Relaxed structures: Ga2AlSbAs2

Films of Ga2AlSbAs2 with (100) faces were cut to different thicknesses. Each has the bulk's composition, and bare surfaces. Indices refer to the conventional cell of the ordered crystal (Imm2). On the tetragonal axes of the simpler crystal in which Al and Ga aren't told apart, (100) is of the type {100}. The in-plane lattice was held at the bulk's, and all atoms relaxed.

Ga2AlSbAs2 (Imm2), relaxed in PBEsol (GPAW):
{"group": "Imm2", "cell": {"a": 4.131, "b": 4.136, "c": 17.471}, "sites": [["Al", "2b", 0, 0.5, 0.6749], ["As", "2a", 0, 0, 0.2537], ["As", "2a", 0, 0, 0.9128], ["Ga", "2b", 0, 0.5, 0.3335], ["Ga", "2b", 0, 0.5, 0.9922], ["Sb", "2a", 0, 0, 0.5829]]}

The (100) surface of Ga2AlSbAs2 (Imm2), 4.1 Å film, relaxed in PBEsol (GPAW):
12
Lattice="4.1355 0 0 0 17.4713 0 0 0 15.0627" pbc="T T F"
Sb 0 15.681 5.722
As 0 4.311 6.337
As 0 9.884 6.702
Al 2.068 14.707 6.989
Ga 2.068 3.232 7.153
Ga 0 0.232 7.357
Ga 2.068 8.968 7.706
Ga 0 11.967 7.91
Al 0 5.972 8.073
As 2.068 1.148 8.361
As 2.068 13.046 8.726
Sb 2.068 6.945 9.34

The (100) surface of Ga2AlSbAs2 (Imm2), 6.2 Å film, relaxed in PBEsol (GPAW):
18
Lattice="4.1355 0 0 0 17.4713 0 0 0 17.1255" pbc="T T F"
Sb 0 16.067 6.127
As 0 4.285 6.319
As 0 10.344 6.308
Ga 2.068 3.082 6.944
Ga 2.068 9.111 6.885
Al 2.068 14.696 6.918
As 2.068 1.217 8.563
Al 0 5.38 8.563
Sb 2.068 7.056 8.563
Ga 0 11.422 8.563
As 2.068 12.872 8.563
Ga 0 17.231 8.563
Ga 2.068 3.082 10.181
Ga 2.068 9.111 10.241
Al 2.068 14.696 10.208
As 0 4.285 10.806
As 0 10.344 10.817
Sb 0 16.067 10.998

The (100) surface of Ga2AlSbAs2 (Imm2), 8.3 Å film, relaxed in PBEsol (GPAW):
24
Lattice="4.1355 0 0 0 17.4713 0 0 0 19.1882" pbc="T T F"
As 0 4.195 6.198
Sb 0 16.002 6.18
As 0 10.484 6.318
Ga 2.068 9.269 6.919
Ga 2.068 3.096 6.997
Al 2.068 14.753 7.173
Al 0 5.516 8.279
Sb 2.068 7.149 8.451
Ga 0 17.346 8.478
As 2.068 1.287 8.633
Ga 0 11.533 8.561
As 2.068 12.935 8.79
As 0 4.199 10.398
Ga 2.068 2.797 10.627
As 0 10.022 10.555
Ga 2.068 8.61 10.71
Sb 0 15.885 10.737
Al 2.068 14.251 10.909
Al 0 6.018 12.015
Ga 0 11.831 12.192
Ga 0 0.533 12.269
As 2.068 1.749 12.87
Sb 2.068 7.266 13.008
As 2.068 12.93 12.99
